Relaxed structures: InGaAlSb3

In InGaAlSb3, one In atom in 4 (site 1 of 2) was replaced by Mg, Si or Sn. All runs used one cell of 24 atoms, in which the atoms and the lattice relaxed.

InGaAlSb3 (P1), relaxed in r2SCAN (VASP):
24
Lattice="0.003 -4.4292 7.3073 -0.0041 -4.429 -7.3071 11.529 2.2159 0.0055" pbc="T T T"
Sb 2.55 -4.43 -4.704
Sb 6.289 -2.213 -4.556
Al 1.34 -2.215 -3.753
Ga 5.031 -4.428 -3.744
In 8.988 -2.214 -3.718
Sb 4.981 -4.429 -1.078
Sb 4.982 0 -1.078
Sb 1.306 -6.643 -1.038
Sb 1.307 -2.213 -1.038
Sb 9.07 -2.212 -0.901
In 6.366 -6.643 -0.069
Ga 2.517 -4.428 -0.099
Al 10.331 -4.426 -0.084
In 6.366 -2.214 -0.069
Ga 2.517 0.001 -0.099
Al 10.331 0.003 -0.085
Sb 2.553 -4.43 2.603
Sb 10.388 -4.429 2.588
Sb 10.388 0 2.588
Sb 6.292 -2.214 2.752
Ga 5.035 -4.428 3.563
Al 1.344 -2.216 3.554
In 8.992 -2.215 3.59
Sb 9.074 -2.212 6.406

Mg substituting for In (site 1 of 2) in InGaAlSb3 (P1), 1 in 4, relaxed in r2SCAN (VASP):
24
Lattice="0.0041 -4.3489 7.3168 -0.0048 -4.3475 -7.316 11.6364 2.1747 0.0068" pbc="T T T"
Sb 2.576 -4.357 -4.72
Sb 6.378 -2.175 -4.551
Ga 5.05 -4.325 -3.769
Al 1.338 -2.164 -3.772
Mg 9.008 -2.174 -3.68
Sb 1.305 -6.522 -1.051
Sb 5.013 -4.338 -1.099
Sb 1.301 -2.167 -1.058
Sb 5.011 -0.009 -1.098
Sb 9.148 -2.174 -0.925
Ga 2.552 -4.341 -0.11
Al 10.441 -4.321 -0.052
Ga 2.554 0.001 -0.098
Al 10.44 -0.025 -0.054
In 6.437 -6.522 -0.037
In 6.483 -2.173 -0.04
Sb 10.508 -4.408 2.598
Sb 2.592 -4.34 2.586
Sb 10.5 0.056 2.597
Sb 6.369 -2.176 2.773
Ga 5.057 -4.373 3.547
Al 1.328 -2.185 3.552
In 9.09 -2.177 3.597
Sb 9.151 -2.174 6.42

Mg substituting for In (site 1 of 2) in InGaAlSb3 (P1), 1 in 4, relaxed in PBEsol (VASP):
24
Lattice="0.0009 -4.334 7.2964 -0.0041 -4.3344 -7.2967 11.5921 2.1712 0.004" pbc="T T T"
Sb 2.573 -4.346 -4.711
Sb 6.348 -2.169 -4.56
Ga 5.038 -4.311 -3.763
Al 1.346 -2.156 -3.757
Mg 8.963 -2.158 -3.668
Sb 4.991 -4.314 -1.102
Sb 1.293 -2.16 -1.05
Sb 4.992 -0.019 -1.102
Sb 1.298 -6.504 -1.043
Sb 9.097 -2.163 -0.921
In 6.397 -6.501 -0.059
Ga 2.539 -4.328 -0.113
Al 10.394 -4.304 -0.055
Ga 2.545 -0.003 -0.099
Al 10.392 -0.02 -0.057
In 6.448 -2.166 -0.022
Sb 10.474 -4.396 2.59
Sb 2.586 -4.321 2.572
Sb 10.46 0.071 2.588
Sb 6.354 -2.168 2.781
Ga 5.043 -4.359 3.532
Al 1.325 -2.176 3.549
In 9.073 -2.165 3.58
Sb 9.102 -2.161 6.394

Si substituting for In (site 1 of 2) in InGaAlSb3 (P1), 1 in 4, relaxed in r2SCAN (VASP):
24
Lattice="-0.0111 -4.4469 7.2605 -0.0179 -4.416 -7.2416 11.477 2.2533 0.0007" pbc="T T T"
Sb 2.539 -4.4 -4.644
Sb 6.374 -2.226 -4.423
Ga 5.028 -4.44 -3.676
Al 1.291 -2.215 -3.705
Si 8.956 -2.163 -3.727
Sb 4.966 0.048 -1.061
Sb 1.289 -6.636 -1.005
Sb 4.953 -4.448 -1.023
Sb 1.303 -2.207 -1.002
Sb 9.042 -2.182 -1.046
Ga 2.48 -4.427 -0.073
Al 10.266 -4.39 -0.1
In 6.34 -2.192 -0.147
Ga 2.505 0.013 -0.092
Al 10.271 0.043 -0.11
In 6.343 -6.64 0.011
Sb 10.24 -4.457 2.596
Sb 2.487 -4.442 2.616
Sb 10.249 0.097 2.596
Sb 6.241 -2.22 2.675
Ga 5.011 -4.423 3.538
Al 1.312 -2.185 3.535
In 8.892 -2.178 3.572
Sb 9.028 -2.187 6.362

Si substituting for In (site 1 of 2) in InGaAlSb3 (P1), 1 in 4, relaxed in PBEsol (VASP):
24
Lattice="-0.0095 -4.4372 7.2287 -0.0174 -4.4045 -7.2088 11.4159 2.2452 0.0013" pbc="T T T"
Sb 2.527 -4.385 -4.624
Sb 6.336 -2.214 -4.393
Ga 5.004 -4.429 -3.659
Al 1.277 -2.213 -3.683
Si 8.904 -2.16 -3.716
Sb 4.946 0.051 -1.055
Sb 1.296 -6.621 -0.996
Sb 4.935 -4.445 -1.016
Sb 1.308 -2.206 -0.99
Sb 8.996 -2.181 -1.05
In 6.308 -2.188 -0.158
Ga 2.473 -4.419 -0.067
Al 10.215 -4.382 -0.103
Ga 2.495 0.011 -0.091
Al 10.218 0.037 -0.11
In 6.316 -6.626 0.022
Sb 10.171 -4.453 2.588
Sb 2.469 -4.434 2.607
Sb 10.186 0.094 2.588
Sb 6.205 -2.211 2.651
Ga 4.985 -4.404 3.521
Al 1.307 -2.177 3.519
In 8.838 -2.177 3.557
Sb 8.981 -2.188 6.335

Sn substituting for In (site 1 of 2) in InGaAlSb3 (P1), 1 in 4, relaxed in r2SCAN (VASP):
24
Lattice="-0.0172 -4.4669 7.3006 -0.0318 -4.4371 -7.2823 11.6255 2.2895 0.007" pbc="T T T"
Sb 2.525 -4.435 -4.681
Sb 6.253 -2.246 -4.52
Sn 9.047 -2.127 -3.77
Ga 5.008 -4.474 -3.709
Al 1.367 -2.193 -3.728
Sb 5.018 0.031 -1.074
Sb 1.299 -6.661 -1.014
Sb 4.994 -4.443 -1.047
Sb 1.319 -2.212 -1.019
Sb 9.136 -2.167 -0.891
Ga 2.512 -4.439 -0.084
Al 10.414 -4.381 -0.091
In 6.397 -2.201 -0.1
Ga 2.539 0.014 -0.102
Al 10.425 0.063 -0.103
In 6.369 -6.666 -0.041
Sb 2.548 -4.439 2.618
Sb 10.49 -4.297 2.586
Sb 10.479 -0.007 2.582
Sb 6.318 -2.227 2.732
Ga 5.041 -4.432 3.557
Al 1.347 -2.214 3.559
In 8.991 -2.151 3.634
Sb 9.132 -2.17 6.449

Sn substituting for In (site 1 of 2) in InGaAlSb3 (P1), 1 in 4, relaxed in PBEsol (VASP):
24
Lattice="-0.0174 -4.454 7.2633 -0.0312 -4.4224 -7.2441 11.5652 2.2823 0.0062" pbc="T T T"
Sb 2.519 -4.417 -4.659
Sb 6.221 -2.235 -4.493
Sn 9.003 -2.127 -3.768
Ga 4.989 -4.457 -3.684
Al 1.362 -2.189 -3.704
Sb 4.993 0.034 -1.073
Sb 1.299 -6.641 -1.004
Sb 4.972 -4.426 -1.034
Sb 1.32 -2.206 -1.007
Sb 9.081 -2.164 -0.901
Ga 2.498 -4.427 -0.08
Al 10.359 -4.366 -0.095
In 6.364 -2.187 -0.105
Ga 2.529 0.014 -0.101
Al 10.368 0.055 -0.112
In 6.332 -6.646 -0.037
Sb 2.53 -4.428 2.604
Sb 10.427 -4.28 2.579
Sb 10.42 -0.022 2.568
Sb 6.287 -2.214 2.714
Ga 5.017 -4.411 3.531
Al 1.343 -2.204 3.541
In 8.937 -2.146 3.629
Sb 9.078 -2.166 6.427
